Relaxed structures: Ru2Ni2Ge3Si

In Ru2Ni2Ge3Si, every Ru atom was replaced by Mo, Ir or Pt. Each began in the structure of Ru2Ni2Ge3Si, and the atoms and the lattice relaxed within its symmetry.

Ru2Ni2Ge3Si (Pm), relaxed in r2SCAN (VASP):
{"group": "Pm", "cell": {"a": 5.483, "b": 3.151, "c": 6.415, "beta": 90.11}, "sites": [["Ge", "1a", 0.1864, 0, 0.4347], ["Ge", "1a", 0.7019, 0, 0.0564], ["Ge", "1b", 0.2987, 0.5, 0.9443], ["Ni", "1a", 0.0006, 0, 0.7827], ["Ni", "1b", 0.994, 0.5, 0.2123], ["Ru", "1a", 0.5077, 0, 0.6992], ["Ru", "1b", 0.5035, 0.5, 0.3029], ["Si", "1b", 0.8072, 0.5, 0.5675]]}

Ru2Ni2Ge3Si (Pm), relaxed in PBEsol (VASP):
{"group": "Pm", "cell": {"a": 5.592, "b": 3.078, "c": 6.322, "beta": 90.16}, "sites": [["Ge", "1a", 0.1841, 0, 0.4363], ["Ge", "1a", 0.7006, 0, 0.0557], ["Ge", "1b", 0.2992, 0.5, 0.9445], ["Ni", "1a", 0.0012, 0, 0.7914], ["Ni", "1b", 0.9926, 0.5, 0.2038], ["Ru", "1a", 0.5096, 0, 0.6948], ["Ru", "1b", 0.5021, 0.5, 0.3073], ["Si", "1b", 0.8105, 0.5, 0.5661]]}

Ru2Ni2Ge3Si (Pm), relaxed in LDA (SIESTA):
{"group": "Pm", "cell": {"a": 5.632, "b": 3.042, "c": 6.256, "beta": 90.23}, "sites": [["Ge", "1a", 0.1821, 0, 0.4368], ["Ge", "1a", 0.7013, 0, 0.0555], ["Ge", "1b", 0.2982, 0.5, 0.9447], ["Ni", "1a", 0.0009, 0, 0.7938], ["Ni", "1b", 0.9916, 0.5, 0.2012], ["Ru", "1a", 0.5112, 0, 0.6926], ["Ru", "1b", 0.5019, 0.5, 0.3098], ["Si", "1b", 0.8128, 0.5, 0.5658]]}

Mo2Ni2Ge3Si (Pm), relaxed in PBEsol (VASP):
{"group": "Pm", "cell": {"a": 5.49, "b": 3.251, "c": 6.48, "beta": 90.63}, "sites": [["Ge", "1a", 0.163, 0, 0.5759], ["Ge", "1a", 0.6998, 0, 0.9473], ["Ge", "1b", 0.2988, 0.5, 0.0536], ["Mo", "1a", 0.5093, 0, 0.3224], ["Mo", "1b", 0.5022, 0.5, 0.6754], ["Ni", "1a", 0.0085, 0, 0.2196], ["Ni", "1b", 0.9831, 0.5, 0.7844], ["Si", "1b", 0.8354, 0.5, 0.4215]]}

Mo2Ni2Ge3Si (Pm), relaxed in LDA (SIESTA):
{"group": "Pm", "cell": {"a": 5.441, "b": 3.276, "c": 6.406, "beta": 90.6}, "sites": [["Ge", "1a", 0.1622, 0, 0.5783], ["Ge", "1a", 0.7059, 0, 0.9448], ["Ge", "1b", 0.2925, 0.5, 0.056], ["Mo", "1a", 0.511, 0, 0.3211], ["Mo", "1b", 0.5014, 0.5, 0.6762], ["Ni", "1a", 0.0087, 0, 0.2213], ["Ni", "1b", 0.982, 0.5, 0.7825], ["Si", "1b", 0.8363, 0.5, 0.4198]]}

Ir2Ni2Ge3Si (Pm), relaxed in r2SCAN (VASP):
{"group": "Pm", "cell": {"a": 5.245, "b": 3.562, "c": 6.145, "beta": 90.21}, "sites": [["Ge", "1a", 0.1839, 0, 0.5858], ["Ge", "1a", 0.7008, 0, 0.9233], ["Ge", "1b", 0.299, 0.5, 0.0766], ["Ir", "1a", 0.5098, 0, 0.3014], ["Ir", "1b", 0.5023, 0.5, 0.698], ["Ni", "1a", 0.0048, 0, 0.2196], ["Ni", "1b", 0.993, 0.5, 0.7832], ["Si", "1b", 0.8066, 0.5, 0.4122]]}

Ir2Ni2Ge3Si (Pm), relaxed in PBEsol (VASP):
{"group": "Pm", "cell": {"a": 5.223, "b": 3.563, "c": 6.096, "beta": 90.19}, "sites": [["Ge", "1a", 0.1817, 0, 0.5885], ["Ge", "1a", 0.7004, 0, 0.922], ["Ge", "1b", 0.2993, 0.5, 0.0779], ["Ir", "1a", 0.511, 0, 0.3035], ["Ir", "1b", 0.5009, 0.5, 0.6958], ["Ni", "1a", 0.0067, 0, 0.2168], ["Ni", "1b", 0.9911, 0.5, 0.7862], ["Si", "1b", 0.8089, 0.5, 0.4094]]}

Ir2Ni2Ge3Si (Pm), relaxed in LDA (SIESTA):
{"group": "Pm", "cell": {"a": 5.212, "b": 3.537, "c": 6.063, "beta": 90.16}, "sites": [["Ge", "1a", 0.1786, 0, 0.5886], ["Ge", "1a", 0.7017, 0, 0.9217], ["Ge", "1b", 0.2977, 0.5, 0.078], ["Ir", "1a", 0.5122, 0, 0.3053], ["Ir", "1b", 0.5012, 0.5, 0.6937], ["Ni", "1a", 0.0069, 0, 0.2158], ["Ni", "1b", 0.9904, 0.5, 0.7876], ["Si", "1b", 0.8112, 0.5, 0.4093]]}

Pt2Ni2Ge3Si (Pm), relaxed in LDA (SIESTA):
{"group": "Pm", "cell": {"a": 5.366, "b": 3.548, "c": 5.964, "beta": 90.12}, "sites": [["Ge", "1a", 0.1643, 0, 0.4138], ["Ge", "1a", 0.7088, 0, 0.0839], ["Ge", "1b", 0.2887, 0.5, 0.915], ["Ni", "1a", 0.0018, 0, 0.797], ["Ni", "1b", 0.9926, 0.5, 0.1993], ["Pt", "1a", 0.5124, 0, 0.6919], ["Pt", "1b", 0.503, 0.5, 0.3103], ["Si", "1b", 0.8284, 0.5, 0.5887]]}
